Relaxed structures: BaCeCo2O6

Hydrostatic pressure was applied to BaCeCo2O6. The atoms and the lattice relaxed at each pressure.

BaCeCo2O6 (P4/mmm), at 2 GPa, spin-polarized, relaxed in PBEsol:
{"group": "P4/mmm", "cell": {"a": 3.768, "c": 7.572}, "sites": [["Ba", "1a", 0, 0, 0], ["Ce", "1b", 0, 0, 0.5], ["Co", "2h", 0.5, 0.5, 0.2503], ["O", "1c", 0.5, 0.5, 0], ["O", "1d", 0.5, 0.5, 0.5], ["O", "4i", 0, 0.5, 0.2827]]}

BaCeCo2O6 (P4/mmm), at 4 GPa, spin-polarized, relaxed in PBEsol:
{"group": "P4/mmm", "cell": {"a": 3.753, "c": 7.554}, "sites": [["Ba", "1a", 0, 0, 0], ["Ce", "1b", 0, 0, 0.5], ["Co", "2h", 0.5, 0.5, 0.25], ["O", "1c", 0.5, 0.5, 0], ["O", "1d", 0.5, 0.5, 0.5], ["O", "4i", 0, 0.5, 0.2825]]}

BaCeCo2O6 (P4/mmm), at 6 GPa, spin-polarized, relaxed in PBEsol:
{"group": "P4/mmm", "cell": {"a": 3.741, "c": 7.532}, "sites": [["Ba", "1a", 0, 0, 0], ["Ce", "1b", 0, 0, 0.5], ["Co", "2h", 0.5, 0.5, 0.2498], ["O", "1c", 0.5, 0.5, 0], ["O", "1d", 0.5, 0.5, 0.5], ["O", "4i", 0, 0.5, 0.2823]]}
